Relaxed structures: TaNbO5

In TaNbO5, one O atom in 20 (next to 1 Nb and 2 Ta) was replaced by N, F or Cl. All runs used one cell of 28 atoms, in which the atoms and the lattice relaxed.

TaNbO5 (Pmc21), relaxed in PBEsol (VASP):
{"group": "Pmc2_1", "cell": {"a": 3.784, "b": 7.333, "c": 6.195}, "sites": [["Nb", "2a", 0, 0.3697, 0.4716], ["O", "2a", 0, 0.109, 0.3541], ["O", "2a", 0, 0.2512, 0.7434], ["O", "2a", 0, 0.3882, 0.1329], ["O", "2b", 0.5, 0.0899, 0.0452], ["O", "2b", 0.5, 0.4076, 0.4418], ["Ta", "2a", 0, 0.1302, 0.0239]]}

N substituting for O (next to 1 Nb and 2 Ta) in TaNbO5 (Pmc21), 1 in 20, spin-polarized, relaxed in PBEsol (VASP):
28
Lattice="-6.2414 3.8139 -0.0635 6.2414 3.8139 0.0635 -0.0756 3.8139 -7.2066" pbc="T T T"
O -0.901 7.628 -7.082
Ta 3.067 7.628 -6.896
O 1.356 7.628 -6.199
O -4.668 7.628 -6.118
Nb -0.178 3.814 -5.472
O -2.408 7.628 -5.318
O -0.393 5.693 -5.112
Nb -0.399 7.628 -5.082
O -0.393 9.562 -5.112
O 3.904 7.628 -5.021
Nb 2.64 3.814 -3.662
O -3.43 5.74 -3.561
O 1.003 7.628 -3.645
O 0.635 3.814 -3.523
O 2.811 5.702 -3.497
Nb -3.237 3.814 -3.35
O -1.401 7.628 -3.129
O -1.813 3.814 -2.081
Ta 0.021 7.628 -1.856
N 2.356 3.814 -1.62
O 0.229 1.902 -1.543
O -4.219 3.814 -1.517
Ta 0.292 3.814 -1.526
O 0.229 5.725 -1.543
O -2.873 1.881 -0.097
Ta -2.827 3.814 -0.09
O -2.873 5.747 -0.097
O 5.32 3.814 -0.01

F substituting for O (next to 1 Nb and 2 Ta) in TaNbO5 (Pmc21), 1 in 20, relaxed in PBEsol (VASP):
28
Lattice="-6.2046 3.7784 -0.0051 6.2046 3.7784 0.0051 -0.0061 3.7784 -7.412" pbc="T T T"
O -0.888 7.557 -7.41
O 5.386 7.557 -7.358
Ta -2.951 7.557 -7.322
Ta 3.333 7.557 -7.092
O -4.601 7.557 -6.31
O 1.567 7.557 -6.314
Nb -0.15 7.557 -5.498
Nb -0.089 3.778 -5.446
O -2.256 7.557 -5.358
O 3.957 7.557 -5.26
O -0.33 5.667 -5.202
O -0.33 9.447 -5.202
O -3.511 5.668 -3.806
O 2.694 5.667 -3.801
Nb 2.98 3.778 -3.681
O 0.754 7.557 -3.658
O 0.855 3.778 -3.641
Nb 2.79 7.557 -3.546
O -1.697 3.778 -2.606
O -1.678 7.557 -2.599
Ta -0.009 3.778 -1.829
Ta 0.078 7.557 -1.752
O -4.045 3.778 -1.596
O 0.28 1.906 -1.548
F 2.179 3.778 -1.536
O 0.28 5.651 -1.548
O -2.805 1.861 -0.132
O -2.805 5.695 -0.132

Cl substituting for O (next to 1 Nb and 2 Ta) in TaNbO5 (Pmc21), 1 in 20, relaxed in PBEsol (VASP):
28
Lattice="-6.4123 3.8062 0.0572 6.4123 3.8062 -0.0572 0.0635 3.8062 -7.3442" pbc="T T T"
O 5.65 7.612 -7.367
O -2.751 5.692 -7.137
O -2.751 9.532 -7.137
Ta 3.703 7.612 -6.674
O -4.302 7.612 -5.96
O 2.052 7.612 -5.676
Nb 0.266 3.806 -5.555
O 0.101 5.71 -5.619
Nb -0.024 7.612 -5.596
O 0.101 9.515 -5.619
O -1.951 7.612 -5.238
O -1.905 3.806 -4.898
O 2.788 5.708 -3.759
Nb -3.329 7.612 -3.839
O 0.755 3.806 -3.689
O -3.624 5.711 -3.701
O 0.651 7.612 -3.667
Nb 2.654 7.612 -3.582
O -1.852 7.612 -2.67
O -2.24 3.806 -2.142
Ta -0.329 3.806 -2.034
O -0.113 1.923 -1.864
O -0.113 5.689 -1.864
Ta -0.12 7.612 -1.828
O -4.486 3.806 -1.392
Cl 2.104 3.806 -1.367
Ta -2.933 3.806 -0.065
O -0.822 3.806 -0.099
